Relaxed structures: CoCrO4

In CoCrO4, one Cr atom in 6 was replaced by V or Nb. All runs used one cell of 36 atoms, in which the atoms and the lattice relaxed.

CoCrO4 (C2/c), spin-polarized, relaxed in r2SCAN:
{"group": "C2/c", "cell": {"a": 5.493, "b": 8.166, "c": 6.206, "beta": 90.01}, "sites": [["Co", "4a", 0, 0, 0], ["Cr", "4e", 0, 0.3584, 0.25], ["O", "8f", 0, 0.2419, 0.0399], ["O", "8f", 0.2451, 0.0241, 0.75]]}

CoCrO4 (started in C2/c), spin-polarized, relaxed in PBEsol (doubtful):
{"group": "Cmcm", "cell": {"a": 5.389, "b": 7.924, "c": 5.862}, "sites": [["Co", "4a", 0, 0, 0], ["Cr", "4c", 0, 0.3567, 0.75], ["O", "8f", 0, 0.2328, 0.5273], ["O", "8g", 0.2318, 0.0205, 0.25]]}

Nb substituting for Cr in CoCrO4 (C2/c), 1 in 6, spin-polarized, relaxed in r2SCAN:
{"group": "C2", "cell": {"a": 13.603, "b": 8.227, "c": 8.328, "beta": 114.16}, "sites": [["Co", "4c", 0.0842, 0.086, 0.4159], ["Co", "4c", 0.0865, 0.5802, 0.9222], ["Co", "4c", 0.248, 0.0803, 0.2438], ["Cr", "2a", 0, 0.9412, 0], ["Cr", "4c", 0.166, 0.2252, 0.8318], ["Cr", "4c", 0.1667, 0.4412, 0.3333], ["Nb", "2b", 0, 0.7278, 0.5], ["O", "4c", 0.0688, 0.8238, 0.9291], ["O", "4c", 0.0781, 0.8591, 0.4229], ["O", "4c", 0.0787, 0.117, 0.6575], ["O", "4c", 0.0818, 0.5553, 0.1632], ["O", "4c", 0.0857, 0.0589, 0.1663], ["O", "4c", 0.0937, 0.5999, 0.6884], ["O", "4c", 0.0964, 0.3237, 0.4028], ["O", "4c", 0.0989, 0.3393, 0.909], ["O", "4c", 0.237, 0.3247, 0.2645], ["O", "4c", 0.2396, 0.3396, 0.7678], ["O", "4c", 0.247, 0.1018, 0.9931], ["O", "4c", 0.2476, 0.5596, 0.5006]]}
